Relaxed structures: Y2O3

In Y2O3, a fraction x of the Y atoms was replaced by Lu. Every composition used one cell of 10 atoms with 4 of these sites, and the atoms and the lattice relaxed.

Y3LuO6 (Cm), relaxed in r2SCAN:
{"group": "Cm", "cell": {"a": 13.229, "b": 3.636, "c": 6.289, "beta": 118.31}, "sites": [["Lu", "2a", 0.1281, 0, 0.7954], ["O", "2a", 0.0005, 0, 0.9979], ["O", "2a", 0.1751, 0, 0.5129], ["O", "2a", 0.1753, 0.5, 0.0041], ["O", "2a", 0.3212, 0.5, 0.4876], ["O", "2a", 0.3224, 0, 0.9895], ["O", "2a", 0.4989, 0, 0.501], ["Y", "2a", 0.1244, 0.5, 0.2915], ["Y", "2a", 0.3765, 0.5, 0.2109], ["Y", "2a", 0.3775, 0, 0.7092]]}

Y3LuO6 (Cm), relaxed in PBEsol:
{"group": "Cm", "cell": {"a": 13.123, "b": 3.617, "c": 6.263, "beta": 118.5}, "sites": [["Lu", "2a", 0.3722, 0.5, 0.2054], ["O", "2a", 0.0011, 0.5, 0.499], ["O", "2a", 0.1775, 0.5, 0.0104], ["O", "2a", 0.1788, 0, 0.5123], ["O", "2a", 0.3245, 0, 0.9953], ["O", "2a", 0.3247, 0.5, 0.4873], ["O", "2a", 0.4996, 0.5, 0.002], ["Y", "2a", 0.1225, 0.5, 0.2905], ["Y", "2a", 0.1233, 0, 0.7886], ["Y", "2a", 0.3758, 0, 0.7091]]}

YLuO3 (C2/m), relaxed in r2SCAN:
{"group": "C2/m", "cell": {"a": 13.171, "b": 3.615, "c": 6.251, "beta": 118.24}, "sites": [["Lu", "4i", 0.1271, 0.5, 0.293], ["O", "2a", 0, 0, 0], ["O", "2d", 0, 0.5, 0.5], ["O", "4i", 0.1762, 0, 0.5046], ["O", "4i", 0.1776, 0.5, 0.0157], ["Y", "4i", 0.1225, 0, 0.791]]}

YLuO3 (C2/m), relaxed in PBEsol:
{"group": "C2/m", "cell": {"a": 13.066, "b": 3.6, "c": 6.224, "beta": 118.37}, "sites": [["Lu", "4i", 0.1267, 0.5, 0.2927], ["O", "2a", 0, 0, 0], ["O", "2d", 0, 0.5, 0.5], ["O", "4i", 0.1763, 0, 0.5051], ["O", "4i", 0.1776, 0.5, 0.0153], ["Y", "4i", 0.1225, 0, 0.7908]]}

YLu3O6 (Cm), relaxed in r2SCAN:
{"group": "Cm", "cell": {"a": 13.121, "b": 3.588, "c": 6.218, "beta": 118.26}, "sites": [["Lu", "2a", 0.1247, 0.5, 0.9575], ["Lu", "2a", 0.3731, 0, 0.0377], ["Lu", "2a", 0.3742, 0.5, 0.5424], ["O", "2a", 0.0012, 0.5, 0.5069], ["O", "2a", 0.1777, 0.5, 0.3397], ["O", "2a", 0.179, 0, 0.8503], ["O", "2a", 0.3231, 0, 0.6567], ["O", "2a", 0.3264, 0.5, 0.1594], ["O", "2a", 0.4992, 0.5, 0.9943], ["Y", "2a", 0.1213, 0, 0.4551]]}

YLu3O6 (Cm), relaxed in PBEsol:
{"group": "Cm", "cell": {"a": 13.023, "b": 3.575, "c": 6.194, "beta": 118.38}, "sites": [["Lu", "2a", 0.1246, 0.5, 0.9574], ["Lu", "2a", 0.3735, 0, 0.0382], ["Lu", "2a", 0.3744, 0.5, 0.5427], ["O", "2a", 0.0012, 0.5, 0.5064], ["O", "2a", 0.1777, 0.5, 0.3402], ["O", "2a", 0.1789, 0, 0.8497], ["O", "2a", 0.323, 0, 0.6565], ["O", "2a", 0.326, 0.5, 0.1591], ["O", "2a", 0.4993, 0.5, 0.9948], ["Y", "2a", 0.1213, 0, 0.455]]}

Lu2O3 (P-3m1), relaxed in r2SCAN:
{"group": "P-3m1", "cell": {"a": 3.566, "c": 5.757}, "sites": [["Lu", "2d", "1/3", "2/3", 0.2495], ["O", "1a", 0, 0, 0], ["O", "2d", "1/3", "2/3", 0.646]]}
